Relaxed structures: Sr2Au3Ga

In Sr2Au3Ga, every Sr atom was replaced by Ca, Ba or La. Each began in the structure of Sr2Au3Ga, and the atoms and the lattice relaxed within its symmetry.

Sr2Au3Ga (Pmm2), relaxed in r2SCAN (our DFT code):
{"group": "Pmm2", "cell": {"a": 4.074, "b": 4.619, "c": 8.067}, "sites": [["Au", "1c", 0.5, 0, 0.3284], ["Au", "1c", 0.5, 0, 0.6756], ["Au", "1d", 0.5, 0.5, 0.1317], ["Ga", "1d", 0.5, 0.5, 0.8121], ["Sr", "1a", 0, 0, 0.9997], ["Sr", "1b", 0, 0.5, 0.4783]]}

Sr2Au3Ga (Pmm2), relaxed in OFR2 (VASP):
{"group": "Pmm2", "cell": {"a": 4.01, "b": 4.585, "c": 8.01}, "sites": [["Au", "1c", 0.5, 0, 0.3283], ["Au", "1c", 0.5, 0, 0.6745], ["Au", "1d", 0.5, 0.5, 0.1327], ["Ga", "1d", 0.5, 0.5, 0.8124], ["Sr", "1a", 0, 0, 0.9996], ["Sr", "1b", 0, 0.5, 0.4782]]}

Sr2Au3Ga (Pmm2), relaxed in HSE06 (our DFT code):
{"group": "Pmm2", "cell": {"a": 4.12, "b": 4.652, "c": 8.084}, "sites": [["Au", "1c", 0.5, 0, 0.3287], ["Au", "1c", 0.5, 0, 0.6758], ["Au", "1d", 0.5, 0.5, 0.132], ["Ga", "1d", 0.5, 0.5, 0.8119], ["Sr", "1a", 0, 0, 0.0001], ["Sr", "1b", 0, 0.5, 0.4771]]}

Ca2Au3Ga (Pmm2), unstable to distortion according to a learned potential, relaxed in r2SCAN (our DFT code):
{"group": "Pmm2", "cell": {"a": 3.644, "b": 4.571, "c": 8.006}, "sites": [["Au", "1c", 0.5, 0, 0.329], ["Au", "1c", 0.5, 0, 0.6753], ["Au", "1d", 0.5, 0.5, 0.1322], ["Ca", "1a", 0, 0, 0.0019], ["Ca", "1b", 0, 0.5, 0.475], ["Ga", "1d", 0.5, 0.5, 0.8123]]}

Ca2Au3Ga (Pmm2), unstable to distortion according to a learned potential, relaxed in PBEsol (our DFT code):
{"group": "Pmm2", "cell": {"a": 3.567, "b": 4.548, "c": 7.965}, "sites": [["Au", "1c", 0.5, 0, 0.3289], ["Au", "1c", 0.5, 0, 0.6741], ["Au", "1d", 0.5, 0.5, 0.1333], ["Ca", "1a", 0, 0, 0.0024], ["Ca", "1b", 0, 0.5, 0.4745], ["Ga", "1d", 0.5, 0.5, 0.8125]]}

Ca2Au3Ga (Pmm2), unstable to distortion according to a learned potential, relaxed in OFR2 (VASP):
{"group": "Pmm2", "cell": {"a": 3.587, "b": 4.544, "c": 7.944}, "sites": [["Au", "1c", 0.5, 0, 0.3289], ["Au", "1c", 0.5, 0, 0.6747], ["Au", "1d", 0.5, 0.5, 0.133], ["Ca", "1a", 0, 0, 0.0015], ["Ca", "1b", 0, 0.5, 0.4753], ["Ga", "1d", 0.5, 0.5, 0.8123]]}

Ca2Au3Ga (Pmm2), unstable to distortion according to a learned potential, relaxed in HSE06 (our DFT code):
{"group": "Pmm2", "cell": {"a": 3.748, "b": 4.574, "c": 8.022}, "sites": [["Au", "1c", 0.5, 0, 0.3291], ["Au", "1c", 0.5, 0, 0.6761], ["Au", "1d", 0.5, 0.5, 0.1316], ["Ca", "1a", 0, 0, 0.0021], ["Ca", "1b", 0, 0.5, 0.4753], ["Ga", "1d", 0.5, 0.5, 0.8116]]}

Ba2Au3Ga (Pmm2), relaxed in r2SCAN (our DFT code):
{"group": "Pmm2", "cell": {"a": 4.38, "b": 4.728, "c": 8.173}, "sites": [["Au", "1c", 0.5, 0, 0.3295], ["Au", "1c", 0.5, 0, 0.6783], ["Au", "1d", 0.5, 0.5, 0.1289], ["Ba", "1a", 0, 0, 0.0004], ["Ba", "1b", 0, 0.5, 0.4794], ["Ga", "1d", 0.5, 0.5, 0.8091]]}

Ba2Au3Ga (Pmm2), relaxed in OFR2 (VASP):
{"group": "Pmm2", "cell": {"a": 4.305, "b": 4.678, "c": 8.085}, "sites": [["Au", "1c", 0.5, 0, 0.3293], ["Au", "1c", 0.5, 0, 0.6771], ["Au", "1d", 0.5, 0.5, 0.1303], ["Ba", "1a", 0, 0, 0.0001], ["Ba", "1b", 0, 0.5, 0.4792], ["Ga", "1d", 0.5, 0.5, 0.8097]]}

Ba2Au3Ga (Pmm2), relaxed in HSE06 (our DFT code):
{"group": "Pmm2", "cell": {"a": 4.374, "b": 4.759, "c": 8.241}, "sites": [["Au", "1c", 0.5, 0, 0.3295], ["Au", "1c", 0.5, 0, 0.6772], ["Au", "1d", 0.5, 0.5, 0.1296], ["Ba", "1a", 0, 0, 0.0003], ["Ba", "1b", 0, 0.5, 0.4794], ["Ga", "1d", 0.5, 0.5, 0.8096]]}

La2Au3Ga (Pmm2), unstable to distortion according to a learned potential, relaxed in PBEsol (our DFT code):
{"group": "Pmm2", "cell": {"a": 3.671, "b": 4.613, "c": 8.122}, "sites": [["Au", "1c", 0.5, 0, 0.3282], ["Au", "1c", 0.5, 0, 0.6692], ["Au", "1d", 0.5, 0.5, 0.137], ["Ga", "1d", 0.5, 0.5, 0.8149], ["La", "1a", 0, 0, 0.9948], ["La", "1b", 0, 0.5, 0.4816]]}

La2Au3Ga (Pmm2), unstable to distortion according to a learned potential, relaxed in OFR2 (VASP):
{"group": "Pmm2", "cell": {"a": 3.73, "b": 4.588, "c": 8.11}, "sites": [["Au", "1c", 0.5, 0, 0.3285], ["Au", "1c", 0.5, 0, 0.6698], ["Au", "1d", 0.5, 0.5, 0.136], ["Ga", "1d", 0.5, 0.5, 0.8148], ["La", "1a", 0, 0, 0.9937], ["La", "1b", 0, 0.5, 0.4829]]}

La2Au3Ga (Pmm2), unstable to distortion according to a learned potential, relaxed in HSE06 (our DFT code):
{"group": "Pmm2", "cell": {"a": 3.763, "b": 4.636, "c": 8.261}, "sites": [["Au", "1c", 0.5, 0, 0.3302], ["Au", "1c", 0.5, 0, 0.6704], ["Au", "1d", 0.5, 0.5, 0.1354], ["Ga", "1d", 0.5, 0.5, 0.8142], ["La", "1a", 0, 0, 0.9945], ["La", "1b", 0, 0.5, 0.481]]}

La2Au3Ga (Pmm2), held on the lattice of Sr2Au3Ga, relaxed in r2SCAN (our DFT code):
{"group": "Pmm2", "cell": {"a": 4.073, "b": 4.619, "c": 8.067}, "sites": [["Au", "1c", 0.5, 0, 0.3282], ["Au", "1c", 0.5, 0, 0.6724], ["Au", "1d", 0.5, 0.5, 0.1352], ["Ga", "1d", 0.5, 0.5, 0.8137], ["La", "1a", 0, 0, 0.9927], ["La", "1b", 0, 0.5, 0.4835]]}

La2Au3Ga (Pmm2), held on the lattice of Sr2Au3Ga, relaxed in PBEsol (our DFT code):
{"group": "Pmm2", "cell": {"a": 3.975, "b": 4.587, "c": 8.03}, "sites": [["Au", "1c", 0.5, 0, 0.3283], ["Au", "1c", 0.5, 0, 0.6713], ["Au", "1d", 0.5, 0.5, 0.1358], ["Ga", "1d", 0.5, 0.5, 0.8141], ["La", "1a", 0, 0, 0.9944], ["La", "1b", 0, 0.5, 0.4818]]}

La2Au3Ga (Pmm2), held on the lattice of Sr2Au3Ga, relaxed in HSE06 (our DFT code):
{"group": "Pmm2", "cell": {"a": 4.118, "b": 4.652, "c": 8.085}, "sites": [["Au", "1c", 0.5, 0, 0.3274], ["Au", "1c", 0.5, 0, 0.6721], ["Au", "1d", 0.5, 0.5, 0.1355], ["Ga", "1d", 0.5, 0.5, 0.813], ["La", "1a", 0, 0, 0.9929], ["La", "1b", 0, 0.5, 0.4849]]}
